Relaxed structures: Ba4ZrO6

In Ba4ZrO6, every Ba atom was replaced by Ca, Sr or Pb. Each began in the structure of Ba4ZrO6, and the atoms and the lattice relaxed within its symmetry.

Pb4ZrO6 (R-3c), held on the lattice of Ba4ZrO6, relaxed in PBEsol (Quantum ESPRESSO):
{"group": "R-3c", "cell": {"a": 10.336, "c": 12.857}, "sites": [["O", "36f", 0.0413, 0.1831, 0.8991], ["Pb", "6a", 0, 0, 0.25], ["Pb", "18e", 0, 0.3264, 0.75], ["Zr", "6b", 0, 0, 0]]}
